Crystal record: LuSc3N4 (P-6m2)

LuSc3N4 was modelled from YSc3N4 (P3m1; itself made from InGa3N4 by substitution) by replacing Y by Lu.

How was it computed?
VASP relaxed the cell in r2SCAN, with PBE PAW potentials (N, Sc_sv, Lu), a 520 eV cutoff, Gaussian smearing of 0.02 eV. That geometry also served for the hybrid HSE06 (VASP). A copy was also relaxed with PBEsol (VASP) and the machine-learned potential SevenNet-0.

Computing times, on virtual CPUs of a shared Intel Xeon server
Method | k-points | One run
r2SCAN (VASP) | 8×8×3 | 2.8 min on 1 CPU
PBEsol (VASP) | 8×8×3 | 74 s on 1 CPU
MS2 (VASP) | 8×8×3 | 3.9 min on 1 CPU
MS-B86bl (VASP) | 8×8×3 | 1.7 min on 2 CPUs
B3PW91 (VASP) | 4×4×2 | 5.5 min on 6 CPUs
HSE06 (VASP) | 4×4×2 | 8.6 min on 6 CPUs
SevenNet-0 | n/a | under 1 s on 1 CPU
One run is the wall time to compute the 8-atom cell from scratch, at fixed geometry with those k-points, plus any analysis of its bands, orbitals and charges, which differs between methods. Semilocal runs correct the energies, forces and stresses of HSE06 (VASP) for a coarse k-mesh, and a single run's time leaves them out.

The HSE06 k-mesh is coarse, which can put its gap about 0.1 eV off.

Where are the atoms?
The crystal is hexagonal (P-6m2). Its primitive cell in POSCAR format:
LuSc3N4
1.0
3.7782 0 0
-1.8891 3.272 0
0 0 9.1169
N Sc Lu
4 3 1
Direct
0.6667 0.3333 0.0302
0.6667 0.3333 0.5302
0 0 0.2868
0 0 0.7736
0.6667 0.3333 0.286
0.6667 0.3333 0.7745
0 0 0.5302
0 0 0.0302

Lu has 5 N at 2.18 to 2.34 Å; Sc has 5 N at 2.18 to 2.33 Å.

What does the calculation predict?
Property | Method and value
Band gap (eV) | r2SCAN gives 0.77, HSE06 gives 1.47, PBEsol gives 0.26
Formation energy (eV/atom) | r2SCAN gives −2.048, PBEsol gives −1.902, SevenNet-0 gives −1.821
Volume per atom (Å³) | r2SCAN gives 14.09, PBEsol gives 13.77, SevenNet-0 gives 14.07
Bulk modulus (GPa) | PBEsol gives 165, SevenNet-0 gives 159
Harmonic-mean electron mass (m_e) | r2SCAN gives 0.373, HSE06 gives 0.378
Harmonic-mean hole mass (m_e) | r2SCAN gives 0.36, HSE06 gives 0.34
Shear modulus (GPa) | PBEsol gives 68, SevenNet-0 gives 68

In r2SCAN the gap is indirect; the valence edge is mainly N p; the conduction edge is mainly Sc d.

What is known of its stability?
At 0 K, PBEsol finds no imaginary vibration at the zone centre.